In6AsP2Sb3 (C2/m)

This crystal was built from In2AsSb (R-3m; itself made from InSb by substitution) by replacing 66.7% of the As by P in an ordered pattern.

Method
The DFT code relaxed the cell in PBEsol, with the DFT code's soft PAW datasets, plane waves to 420 eV, Gaussian smearing of 0.1 eV. A copy was also relaxed with the hybrid HSE06 and the machine-learned potential PET-MAD-S 1.6.

Computing times, on virtual CPUs of a shared AMD EPYC server
Method | k-points | One run
PBEsol | 8×8×7 | 2.7 min on 2 CPUs
r2SCAN | 8×8×7 | 2.7 min on 2 CPUs
HSE06 | 8×8×7 | 2 min on 16 CPUs
HISS | 8×8×7 | 2.3 min on 16 CPUs
PET-MAD-S 1.6 | n/a | under 1 s on 1 CPU
One run is the wall time to compute the 12-atom cell from scratch, at fixed geometry with those k-points, plus any analysis of its bands, orbitals and charges, which differs between methods.

The formation energy's elemental references include orthorhombic P. HSE06 tends to make a metal's bands too wide and its moments too large, so a GGA is often nearer to measurement. The density of states is a broadened average over interpolated bands, and can be 20% or more from the value at the Fermi level itself.

Structure
The crystal is monoclinic (C2/m). Its primitive cell in extended XYZ format, in Å:
12
Lattice="0.0026 6.8921 -0.0023 5.9727 3.4483 -0.0047 -1.9867 -1.147 -7.0491" pbc="T T T"
P 3.989 4.59 -3.529
P 1.989 1.158 -3.527
As 0.004 4.596 -3.527
In 3.931 2.328 -1.987
In 0.001 2.239 -1.984
In 2.05 5.777 -2.02
In 3.93 6.863 -5.039
In 0.004 0.061 -5.067
In 2.047 3.42 -5.07
Sb 0.021 6.861 -0.002
Sb 1.974 3.478 -0.002
Sb 3.984 6.894 -0.005

Properties
Property | PBEsol | HSE06 | PET-MAD-S 1.6
Formation energy (eV/atom) | −0.015 | −0.016 | −0.066
Volume per atom (Å³) | 24.18 | 24.58 | 24.75
Bulk modulus (GPa) | n/a | n/a | 59
Density of states within 0.4 eV of E_F (states/eV per atom) | 0.46 | 0.39 | n/a
Shear modulus (GPa) | n/a | n/a | 24

It has no band gap in PBEsol. It has none in HSE06 or HISS either.

Stability
At 0 K, PBEsol finds no imaginary vibration at the zone centre.